Relaxed structures: Ti4Ru5Ge

Films of Ti4Ru5Ge were cut with (110) or (101) faces. Each has the bulk's composition, and bare surfaces. Indices refer to the conventional cell of the ordered crystal (P4/mmm). The in-plane lattice was held at the bulk's, and all atoms relaxed.

The (110) surface of Ti4Ru5Ge (P4/mmm), 8.6 Å film, relaxed in r2SCAN:
40
Lattice="15.1668 0 0 0 4.3309 0 0 0 19.457" pbc="T T F"
Ge 7.583 2.165 6.195
Ti 1.569 2.165 6.504
Ti 4.723 2.165 6.467
Ti 10.444 2.165 6.467
Ti 13.597 2.165 6.504
Ru 0 0 6.618
Ru 3.092 0 6.602
Ru 6.192 0 6.645
Ru 8.975 0 6.645
Ru 12.074 0 6.602
Ti 1.548 0 8.615
Ti 4.626 0 8.614
Ti 10.541 0 8.614
Ti 13.619 0 8.615
Ru 3.069 2.165 8.638
Ru 12.098 2.165 8.638
Ge 7.583 0 8.683
Ru 0 2.165 8.652
Ru 6.12 2.165 8.653
Ru 9.047 2.165 8.653
Ru 0 0 10.805
Ru 3.069 0 10.819
Ru 6.12 0 10.803
Ru 9.047 0 10.803
Ru 12.098 0 10.819
Ti 1.548 2.165 10.842
Ti 4.626 2.165 10.843
Ge 7.583 2.165 10.774
Ti 10.541 2.165 10.843
Ti 13.619 2.165 10.842
Ru 0 2.165 12.839
Ru 6.192 2.165 12.811
Ru 8.975 2.165 12.811
Ru 3.092 2.165 12.855
Ru 12.074 2.165 12.855
Ti 1.569 0 12.953
Ti 4.723 0 12.99
Ti 10.444 0 12.99
Ti 13.597 0 12.953
Ge 7.583 0 13.262

The (110) surface of Ti4Ru5Ge (P4/mmm), 8.6 Å film, relaxed in PBEsol:
40
Lattice="15.0829 0 0 0 4.3047 0 0 0 19.457" pbc="T T F"
Ge 7.541 2.152 6.224
Ti 1.558 2.152 6.521
Ti 4.683 2.152 6.479
Ti 10.4 2.152 6.479
Ti 13.525 2.152 6.521
Ru 0 0 6.637
Ru 3.072 0 6.623
Ru 12.011 0 6.623
Ru 6.148 0 6.657
Ru 8.935 0 6.657
Ti 1.538 0 8.623
Ti 4.594 0 8.622
Ti 10.488 0 8.622
Ti 13.545 0 8.623
Ru 3.051 2.152 8.645
Ru 12.032 2.152 8.645
Ge 7.541 0 8.688
Ru 0 2.152 8.658
Ru 6.083 2.152 8.654
Ru 9 2.152 8.654
Ru 0 0 10.799
Ru 3.051 0 10.812
Ru 6.083 0 10.803
Ru 9 0 10.803
Ru 12.032 0 10.812
Ti 1.538 2.152 10.834
Ti 4.594 2.152 10.835
Ge 7.541 2.152 10.769
Ti 10.488 2.152 10.835
Ti 13.545 2.152 10.834
Ru 0 2.152 12.82
Ru 3.072 2.152 12.834
Ru 6.148 2.152 12.8
Ru 8.935 2.152 12.8
Ru 12.011 2.152 12.834
Ti 1.558 0 12.936
Ti 13.525 0 12.936
Ti 4.683 0 12.978
Ti 10.4 0 12.978
Ge 7.541 0 13.233
